Relaxed structures: BaSrGa2Al2

In BaSrGa2Al2, one Ga atom in 8 (site 1 of 2) was replaced by Li or Ge. All runs used one cell of 24 atoms, in which the atoms and the lattice relaxed.

BaSrGa2Al2 (P4mm), relaxed in HISS+SOC:
{"group": "P4mm", "cell": {"a": 4.446, "c": 8.036}, "sites": [["Al", "2c", 0, 0.5, 0.6713], ["Ba", "1a", 0, 0, 0.0008], ["Ga", "1a", 0, 0, 0.4743], ["Ga", "1b", 0.5, 0.5, 0.8656], ["Sr", "1b", 0.5, 0.5, 0.3597]]}

BaSrGa2Al2 (P4mm), relaxed in HSE06:
{"group": "P4mm", "cell": {"a": 4.465, "c": 8.038}, "sites": [["Al", "2c", 0, 0.5, 0.6714], ["Ba", "1a", 0, 0, 0.0006], ["Ga", "1a", 0, 0, 0.4734], ["Ga", "1b", 0.5, 0.5, 0.8667], ["Sr", "1b", 0.5, 0.5, 0.3595]]}

Li substituting for Ga (site 1 of 2) in BaSrGa2Al2 (P4mm), 1 in 8, relaxed in r2SCAN:
{"group": "I4mm", "cell": {"a": 8.839, "c": 16.699}, "sites": [["Al", "8d", 0, 0.2462, 0.1655], ["Al", "8d", 0, 0.254, 0.6641], ["Ba", "2a", 0, 0, 0.5035], ["Ba", "2a", 0, 0, 0.9998], ["Ba", "4b", 0, 0.5, 0.498], ["Ga", "2a", 0, 0, 0.7577], ["Ga", "4b", 0, 0.5, 0.2617], ["Ga", "8c", 0.2486, 0.2486, 0.0709], ["Li", "2a", 0, 0, 0.2625], ["Sr", "8c", 0.2457, 0.2457, 0.8174]]}

Li substituting for Ga (site 1 of 2) in BaSrGa2Al2 (P4mm), 1 in 8, relaxed in PBEsol:
{"group": "I4mm", "cell": {"a": 8.863, "c": 15.892}, "sites": [["Al", "8d", 0, 0.245, 0.1659], ["Al", "8d", 0, 0.2546, 0.6633], ["Ba", "2a", 0, 0, 0.5039], ["Ba", "2a", 0, 0, 0.998], ["Ba", "4b", 0, 0.5, 0.4981], ["Ga", "2a", 0, 0, 0.759], ["Ga", "4b", 0, 0.5, 0.2642], ["Ga", "8c", 0.2484, 0.2484, 0.066], ["Li", "2a", 0, 0, 0.2645], ["Sr", "8c", 0.2442, 0.2442, 0.8208]]}

Li substituting for Ga (site 1 of 2) in BaSrGa2Al2 (P4mm), 1 in 8, relaxed in HISS+SOC:
{"group": "I4mm", "cell": {"a": 8.857, "c": 16.612}, "sites": [["Al", "8d", 0, 0.2449, 0.1655], ["Al", "8d", 0, 0.2545, 0.6638], ["Ba", "2a", 0, 0, 0.0002], ["Ba", "2a", 0, 0, 0.5051], ["Ba", "4b", 0, 0.5, 0.4991], ["Ga", "2a", 0, 0, 0.7567], ["Ga", "4b", 0, 0.5, 0.2617], ["Ga", "8c", 0.2483, 0.2483, 0.0701], ["Li", "2a", 0, 0, 0.2632], ["Sr", "8c", 0.2453, 0.2453, 0.8174]]}

Li substituting for Ga (site 1 of 2) in BaSrGa2Al2 (P4mm), 1 in 8, relaxed in HSE06:
{"group": "I4mm", "cell": {"a": 8.945, "c": 16.352}, "sites": [["Al", "8d", 0, 0.2442, 0.166], ["Al", "8d", 0, 0.2547, 0.6635], ["Ba", "2a", 0, 0, 0], ["Ba", "2a", 0, 0, 0.5054], ["Ba", "4b", 0, 0.5, 0.4997], ["Ga", "2a", 0, 0, 0.7572], ["Ga", "4b", 0, 0.5, 0.2624], ["Ga", "8c", 0.2483, 0.2483, 0.0686], ["Li", "2a", 0, 0, 0.2626], ["Sr", "8c", 0.245, 0.245, 0.8181]]}

Ge substituting for Ga (site 1 of 2) in BaSrGa2Al2 (P4mm), 1 in 8, relaxed in r2SCAN (doubtful):
{"group": "I4mm", "cell": {"a": 8.921, "c": 15.943}, "sites": [["Al", "8d", 0, 0.2488, 0.665], ["Al", "8d", 0, 0.2547, 0.1638], ["Ba", "2a", 0, 0, 0.499], ["Ba", "2a", 0, 0, 0.9987], ["Ba", "4b", 0, 0.5, 0.4978], ["Ga", "2a", 0, 0, 0.7644], ["Ga", "4b", 0, 0.5, 0.2643], ["Ga", "8c", 0.2497, 0.2497, 0.5684], ["Ge", "2a", 0, 0, 0.2594], ["Sr", "8c", 0.2497, 0.2497, 0.32]]}

Ge substituting for Ga (site 1 of 2) in BaSrGa2Al2 (P4mm), 1 in 8, relaxed in PBEsol:
{"group": "I4mm", "cell": {"a": 8.839, "c": 15.681}, "sites": [["Al", "8d", 0, 0.2489, 0.6646], ["Al", "8d", 0, 0.2543, 0.1635], ["Ba", "2a", 0, 0, 0.4988], ["Ba", "2a", 0, 0, 0.9982], ["Ba", "4b", 0, 0.5, 0.4976], ["Ga", "2a", 0, 0, 0.7661], ["Ga", "4b", 0, 0.5, 0.2661], ["Ga", "8c", 0.2496, 0.2496, 0.5652], ["Ge", "2a", 0, 0, 0.2612], ["Sr", "8c", 0.2491, 0.2491, 0.3223]]}

Ge substituting for Ga (site 1 of 2) in BaSrGa2Al2 (P4mm), 1 in 8, relaxed in HISS+SOC:
{"group": "I4mm", "cell": {"a": 8.929, "c": 15.888}, "sites": [["Al", "8d", 0, 0.2485, 0.6649], ["Al", "8d", 0, 0.2544, 0.1635], ["Ba", "2a", 0, 0, 0.0001], ["Ba", "2a", 0, 0, 0.5002], ["Ba", "4b", 0, 0.5, 0.4993], ["Ga", "2a", 0, 0, 0.7645], ["Ga", "4b", 0, 0.5, 0.2641], ["Ga", "8c", 0.2496, 0.2496, 0.5676], ["Ge", "2a", 0, 0, 0.2585], ["Sr", "8c", 0.2498, 0.2498, 0.3199]]}

Ge substituting for Ga (site 1 of 2) in BaSrGa2Al2 (P4mm), 1 in 8, relaxed in HSE06:
{"group": "I4mm", "cell": {"a": 8.961, "c": 15.927}, "sites": [["Al", "8d", 0, 0.2485, 0.6648], ["Al", "8d", 0, 0.2545, 0.1636], ["Ba", "2a", 0, 0, 0.0001], ["Ba", "2a", 0, 0, 0.5002], ["Ba", "4b", 0, 0.5, 0.4993], ["Ga", "2a", 0, 0, 0.765], ["Ga", "4b", 0, 0.5, 0.2646], ["Ga", "8c", 0.2495, 0.2495, 0.5671], ["Ge", "2a", 0, 0, 0.2586], ["Sr", "8c", 0.2494, 0.2494, 0.3201]]}
